Relaxed structures: MgTa2O6

In MgTa2O6, one Ta atom in 8 was replaced by Ca, Te or Au. All runs used one cell of 36 atoms, in which the atoms and the lattice relaxed.

MgTa2O6 (P42/mnm), relaxed in PBEsol (VASP):
{"group": "P4_2/mnm", "cell": {"a": 4.728, "c": 9.181}, "sites": [["Mg", "2a", 0, 0, 0], ["O", "4f", 0.19, 0.81, 0.5], ["O", "8j", 0.2024, 0.7976, 0.1756], ["Ta", "4e", 0, 0, 0.3322]]}

MgTa2O6 (P42/mnm), relaxed in TM (VASP):
{"group": "P4_2/mnm", "cell": {"a": 4.732, "c": 9.203}, "sites": [["Mg", "2a", 0, 0, 0], ["O", "4f", 0.1912, 0.8088, 0.5], ["O", "8j", 0.2017, 0.7983, 0.1745], ["Ta", "4e", 0, 0, 0.3324]]}

Ca substituting for Ta in MgTa2O6 (P42/mnm), 1 in 8, spin-polarized, relaxed in PBEsol (VASP):
36
Lattice="-4.7379 4.7553 -0.0185 -4.7779 -4.7956 -0.0081 4.7839 0.0098 9.3406" pbc="T T T"
O -3.606 3.731 1.215
O -0.952 0.986 1.351
Ta -2.399 -2.371 1.612
O -3.825 -0.951 1.613
O -5.715 0.924 1.605
Ta -2.286 2.257 1.575
O -3.255 -3.239 3.044
O -6.182 -1.464 2.994
O -1.481 -1.516 3.014
Ta -4.799 -0.019 3.036
O -3.364 1.43 2.983
Ca 0.106 -0.058 3.066
O -3.854 -0.889 4.619
O -5.659 0.878 4.629
Mg -2.377 -2.37 4.666
Mg -2.341 2.357 4.713
O 0.997 -0.996 4.938
O -0.95 0.931 4.872
Ta -4.742 -0.007 6.154
Ta -0.019 -0.034 6.185
O 1.419 1.416 6.339
O -1.422 -1.441 6.355
O -3.334 1.384 6.354
O -1.361 3.375 6.352
O -0.969 -3.788 7.629
O -3.786 -0.999 7.594
Ta -2.436 -2.448 7.763
O 0.968 -0.98 7.78
O -0.948 0.973 7.751
Ta -2.343 2.389 7.819
Mg -4.716 -0.018 9.221
O 1.492 -3.282 9.322
O -1.511 -1.468 9.314
Mg -0.004 0.001 9.309
O 1.513 1.44 9.297
O -1.423 3.29 9.304

Te substituting for Ta in MgTa2O6 (P42/mnm), 1 in 8, spin-polarized, relaxed in PBEsol (VASP):
36
Lattice="-4.7279 4.7279 0 -4.7314 -4.7314 0 4.7296 0.0017 9.2352" pbc="T T T"
O -6.197 -1.469 0.001
Mg -4.73 -0.002 0.012
O -3.262 1.466 0.001
Ta -2.366 -2.366 1.515
O -0.952 0.952 1.543
Ta -2.364 2.364 1.542
O -3.776 3.776 1.543
O -3.775 -0.957 1.625
O -5.685 0.953 1.625
O -3.295 -3.295 3.02
O -6.142 -1.414 2.986
O -1.436 -1.436 3.02
O -3.317 1.411 2.986
Ta -4.73 -0.002 3.065
Te 0 0 3.057
Mg -2.366 -2.366 4.639
O -3.835 -0.896 4.615
O -5.624 0.893 4.615
Mg -2.364 2.364 4.611
O 0.909 -0.909 4.67
O -0.909 0.909 4.67
Ta -4.73 -0.002 6.157
Ta 0 0 6.199
O -3.321 1.407 6.246
O -1.407 3.321 6.246
O -1.409 -1.409 6.26
O 1.409 1.409 6.26
O -0.958 -3.774 7.598
O -3.774 -0.958 7.598
O 0.959 -0.959 7.64
O -0.959 0.959 7.64
Ta -2.366 -2.366 7.69
Ta -2.364 2.364 7.675
O 1.466 -3.262 9.234
O 3.262 -1.466 9.234
Mg -4.73 -0.002 9.196

Au substituting for Ta in MgTa2O6 (P42/mnm), 1 in 8, relaxed in PBEsol (VASP) (doubtful):
36
Lattice="-4.7195 4.7195 0 -4.7151 -4.7151 0 4.7173 -0.0022 9.1988" pbc="T T T"
O -6.177 -1.458 0.011
Mg -4.717 0.002 0.009
O -3.257 1.462 0.011
Ta -2.358 -2.358 1.543
O -3.768 -0.947 1.613
O -0.945 0.945 1.558
O -5.667 0.951 1.613
Ta -2.36 2.36 1.562
O -3.774 3.774 1.558
O -3.308 -3.308 2.991
O -6.124 -1.405 2.99
O -1.407 -1.407 2.991
Au 0 0 3.047
O -3.31 1.409 2.99
Ta -4.717 0.002 3.052
Mg -2.358 -2.358 4.633
O -3.82 -0.895 4.6
O 0.895 -0.895 4.607
O -5.614 0.899 4.6
O -0.895 0.895 4.607
Mg -2.36 2.36 4.581
Ta -4.717 0.002 6.137
O -1.405 -1.405 6.235
Ta 0 0 6.155
O -3.309 1.411 6.202
O 1.405 1.405 6.235
O -1.411 3.309 6.202
O -0.95 -3.765 7.583
O -3.765 -0.95 7.583
O 0.957 -0.957 7.58
O -0.957 0.957 7.58
Ta -2.358 -2.358 7.671
Ta -2.36 2.36 7.654
O 1.469 -3.251 9.197
O 3.251 -1.469 9.197
Mg 4.717 -0.002 9.197

Au substituting for Ta in MgTa2O6 (P42/mnm), 1 in 8, relaxed in r2SCAN (VASP):
36
Lattice="-4.7182 4.7182 0 -4.7131 -4.7131 0 4.7156 -0.0026 9.2158" pbc="T T T"
O -6.175 -1.457 0.01
Mg -4.716 0.003 0.008
O -3.256 1.462 0.01
Ta -2.357 -2.357 1.543
O -3.768 -0.945 1.612
O -0.943 0.943 1.554
O -5.663 0.95 1.612
Ta -2.359 2.359 1.566
O -3.775 3.775 1.554
O -3.3 -3.3 3.007
O -6.124 -1.406 2.999
O -1.413 -1.413 3.007
O -3.307 1.411 2.999
Ta -4.716 0.003 3.058
Au 0 0 3.054
Mg -2.357 -2.357 4.64
O -3.82 -0.894 4.609
O 0.899 -0.899 4.62
O -5.612 0.899 4.609
O -0.899 0.899 4.62
Mg -2.359 2.359 4.589
Ta -4.716 0.003 6.15
O -1.407 -1.407 6.24
Ta 0 0 6.165
O -3.306 1.412 6.21
O 1.407 1.407 6.24
O -1.412 3.306 6.21
O -0.948 -3.765 7.601
O 0.954 -0.954 7.599
O -3.765 -0.948 7.601
O -0.954 0.954 7.599
Ta -2.357 -2.357 7.684
Ta -2.359 2.359 7.666
Mg 4.716 -0.003 9.215
O -3.25 1.468 9.214
O -1.468 3.25 9.214

Au substituting for Ta in MgTa2O6 (P42/mnm), 1 in 8, relaxed in TM (VASP):
36
Lattice="-4.7244 4.7244 0 -4.7196 -4.7196 0 4.722 -0.0024 9.2237" pbc="T T T"
O -6.178 -1.454 0.012
Mg -4.722 0.002 0.007
O -3.266 1.459 0.012
Ta -2.36 -2.36 1.54
O -0.943 0.943 1.549
O -3.782 3.782 1.549
O -3.775 -0.945 1.607
O -5.669 0.95 1.607
Ta -2.362 2.362 1.568
O -3.304 -3.304 3.013
O -6.134 -1.409 3.007
O -1.416 -1.416 3.013
O -3.31 1.414 3.007
Ta -4.722 0.002 3.061
Au 0 0 3.058
Mg -2.36 -2.36 4.645
O -3.819 -0.9 4.612
O 0.906 -0.906 4.626
O -5.625 0.905 4.612
O -0.906 0.906 4.626
Mg -2.362 2.362 4.593
O -1.41 -1.41 6.243
Ta -4.722 0.002 6.151
Ta 0 0 6.169
O -3.309 1.415 6.209
O 1.41 1.41 6.243
O -1.415 3.309 6.209
O -0.948 -3.771 7.612
O 0.955 -0.955 7.613
O -3.771 -0.948 7.612
O -0.955 0.955 7.613
Ta -2.36 -2.36 7.694
Ta -2.362 2.362 7.674
Mg -4.722 0.002 9.219
O -3.26 1.465 9.221
O -1.465 3.26 9.221
